Relaxed structures from a DFT study of Zr on Ge's site in GeSe (Pnma)

They can include metastable forms and reference structures, such as a clean host or a free molecule. Learned potentials proposed many of the starting structures, and made any amorphous part.

A periodic cell (Ge23Se24Zr), relaxed in DD-RSH-CAM:
48
Lattice="0 -3.7969 -9.0978 0 -11.3908 0 -10.9665 0 -4.5489" pbc="T T T"
Zr -10.127 -14.256 -13.258
Ge -9.693 -6.634 -13.087
Se -9.402 -12.309 -11.564
Se -9.45 -4.75 -11.45
Se -9.219 -8.522 -11.415
Ge -6.958 -12.349 -10.836
Ge -6.78 -8.468 -10.749
Ge -6.991 -4.646 -10.689
Ge -1.293 -8.6 -9.576
Se -7.205 -10.421 -9.143
Se -3.638 -4.772 -9.071
Se -7.42 -2.739 -9.076
Se -3.691 -12.473 -9.028
Se -3.775 -8.595 -9.03
Se -7.14 -6.583 -9.005
Ge -9.685 -10.387 -8.573
Ge -9.648 -6.604 -8.525
Ge -9.923 -2.788 -8.35
Ge -4.082 -10.533 -7.373
Ge -4.02 -6.679 -7.349
Ge -4.004 -2.946 -7.348
Se -1.435 -2.88 -6.858
Se -1.604 -10.444 -6.797
Se -9.384 -8.578 -6.791
Se -1.536 -6.706 -6.824
Se -9.356 -4.731 -6.815
Se -9.394 -12.149 -6.725
Ge -6.854 -8.53 -6.259
Ge -6.841 -4.642 -6.284
Ge -6.855 -12.246 -6.236
Ge -1.047 -4.815 -5.182
Ge -1.248 -12.29 -5.12
Ge -1.329 -8.597 -5.049
Se -3.785 -12.503 -4.734
Se -3.875 -8.543 -4.677
Se -7.387 -10.407 -4.592
Se -7.094 -6.579 -4.617
Se -7.209 -2.772 -4.576
Se -3.558 -4.81 -4.523
Ge -9.587 -6.584 -4.047
Ge -4.313 -10.544 -3.106
Ge -4.13 -6.706 -2.907
Ge -4.027 -2.909 -2.918
Se -1.857 -10.487 -2.496
Se -1.652 -6.766 -2.133
Se -1.551 -2.83 -2.144
Ge -1.296 -8.804 -0.636
Ge -1.27 -0.726 -0.626
